Crystal record: Ca2Fe21B6 (Fm-3m)

The starting structure is that of Ca2Ni21B6 (Fm-3m), with Ni replaced by Fe.

VASP relaxed the atoms and the lattice in PBE, with PBE PAW potentials (B, Ca_pv, Fe_pv), a 520 eV cutoff, Gaussian smearing of 0.1 eV and 4×4×4 k-points along the computed cell's own vectors. The spins are collinear and spin–orbit coupling is left out, so no moment has an orbital part. An atom's moment is the part within a sphere round it, so the atoms' moments needn't add up to the cell's. In a test, such moments on V to Ni lay typically 0.2 to 0.4 μB from measured ordered moments.

Computing times, on virtual CPUs of a shared Intel Xeon server
Method | k-points | Work | Runs | Total CPU time
PBE (VASP) | 4×4×4 | 1 cell of 29 atoms, relaxed | 2 | 76 min
A total includes any relaxation, mostly from another method's geometry, and further runs for band edges, spin states, other properties or references, whose cells and meshes can differ.

The PBE formation energy is against the pure elements, each relaxed by the same method, and has no fitted corrections. In a test on known compounds, such values lay typically 0.05 eV per atom from measured enthalpies, and over 0.18 in one case of ten. It doesn't show whether the crystal is stable against other compounds.

Property | Method and value
Net spin moment of the 29-atom cell | PBE gives 43.89 μB
Formation energy | PBE gives −0.075 eV/atom
Volume | PBE gives 10.95 Å³ per atom

In PBE the state given has parallel spins, and no gap or one of under 0.1 eV. Its spins started with sizes of 3 μB on Fe. The crystal was relaxed from a start with parallel spins. No other order was tried, so the true one is left open. The relaxation kept the symmetry of the atoms and their starting spins. Any distortions of under 0.02 Å were then averaged out.

The crystal is cubic (Fm-3m). Its 29-atom cell in JSON:
{"lattice_angstrom": [[0.0, 5.4157, 5.4157], [5.4157, 0.0, 5.4157], [5.4157, 5.4157, 0.0]], "species": ["B", "B", "B", "B", "B", "B", "Ca", "Ca", "Fe", "Fe", "Fe", "Fe", "Fe", "Fe", "Fe", "Fe", "Fe", "Fe", "Fe", "Fe", "Fe", "Fe", "Fe", "Fe", "Fe", "Fe", "Fe", "Fe", "Fe"], "fractional": [[0.7287, 0.7287, 0.2713], [0.2713, 0.7287, 0.2713], [0.7287, 0.2713, 0.2713], [0.2713, 0.2713, 0.7287], [0.7287, 0.2713, 0.7287], [0.2713, 0.7287, 0.7287], [0.75, 0.75, 0.75], [0.25, 0.25, 0.25], [0.0, 0.0, 0.3401], [0.6599, 0.0, 0.3401], [0.0, 0.6599, 0.3401], [0.6599, 0.3401, 0.0], [0.0, 0.3401, 0.0], [0.0, 0.3401, 0.6599], [0.3401, 0.6599, 0.0], [0.3401, 0.0, 0.6599], [0.3401, 0.0, 0.0], [0.0, 0.0, 0.6599], [0.0, 0.6599, 0.0], [0.6599, 0.0, 0.0], [0.6122, 0.6122, 0.1634], [0.6122, 0.1634, 0.6122], [0.1634, 0.6122, 0.6122], [0.6122, 0.6122, 0.6122], [0.3878, 0.3878, 0.8366], [0.3878, 0.8366, 0.3878], [0.8366, 0.3878, 0.3878], [0.3878, 0.3878, 0.3878], [0.0, 0.0, 0.0]]}

Spin moments in μB, in the same order of atoms:
PBE: −0.16 −0.16 −0.16 −0.16 −0.16 −0.16 −0.15 −0.15 2.22 2.22 2.22 2.22 2.22 2.22 2.22 2.22 2.22 2.22 2.22 2.22 2.07 2.07 2.07 2.07 2.07 2.07 2.07 2.07 2.55